Orthorhombic La2VWN4 from first principles

La2VWN4 was modelled from LaMoN2 (P4/mmm) by replacing Mo by W, then making a 2 + 2 superlattice of W and V (110) planes (on the ordered crystal's own axes).

The geometry is from r2SCAN (our DFT code, 500 eV cutoff) under symmetry constraints. Values from the hybrid HSE06 (our DFT code) and PBEsol (our DFT code) follow a separate relaxation.

Computing times, on virtual CPUs of a shared AMD EPYC server
Method | k-points | One run
r2SCAN (our DFT code) | 10×6×3 | 2.7 min on 1 CPU
r2SCAN (VASP) | 10×6×3 | not given
PBEsol (our DFT code) | 10×6×3 | 1.7 min on 1 CPU
HSE06 (our DFT code) | 10×6×3 | 3.9 min on 12 CPUs
HISS (our DFT code) | 10×6×3 | 3.6 min on 12 CPUs
PBEsol+DMFT (w2dynamics) | 10×6×4 | not given
One run is the wall time to compute the 16-atom cell from scratch, at fixed geometry with those k-points, plus any analysis of its bands, orbitals and charges, which differs between methods. DMFT's k-points and times are for primitive cells, which can have fewer atoms, and one run covers its bands and all the iterations of its loop.

HSE06 tends to make a metal's bands too wide and its moments too large, so a GGA is often nearer to measurement. The density of states is a broadened average over interpolated bands, and can be 20% or more from the value at the Fermi level itself.

The crystal is orthorhombic (Pmma). Its primitive cell in extended XYZ format, in Å:
16
Lattice="3.5249 0 -0.0002 0 5.6424 0 0.0006 0 11.2778" pbc="T T T"
N 1.763 1.411 1.41
N 1.763 1.411 7.049
N 1.763 4.251 4.203
N 1.763 4.213 9.894
N 1.763 4.232 1.41
N 1.763 4.232 7.049
N 1.763 1.392 4.203
N 1.763 1.429 9.894
V 1.762 2.821 0.042
V 1.763 0 2.777
W 1.763 2.821 5.6
W 1.763 0 8.498
La 0 0 0.051
La 0 0 5.586
La 0 2.821 2.768
La 0 2.821 8.511

Property | r2SCAN | HSE06 | PBEsol
Formation energy (eV/atom) | −1.273 | −1.128 | −1.231
Volume per atom (Å³) | 14.02 | 13.79 | 13.61
Bulk modulus (GPa) | n/a | n/a | 195
Density of states within 0.4 eV of E_F (states/eV per atom) | 0.34 | 0.28 | 0.34
Shear modulus (GPa) | n/a | n/a | 130
Debye temperature from elasticity (K) | n/a | n/a | 535

It has no band gap in r2SCAN, and the states at the Fermi level are mainly V d and W d. It has none in HSE06 or HISS either. Dynamical mean-field theory (PBEsol+DMFT in w2dynamics; U = 5.8 eV and J = 0.64 eV on V d; a static U of 6 eV on N p; no 4f states) describes the paramagnet at 600 K. Such results depend on U and J, and some true Mott insulators stay metals. The paramagnet is a Fermi liquid. It has a mass enhancement of 1.2 and no large unscreened d moment.

At 0 K, PBEsol finds no imaginary vibration at the zone centre.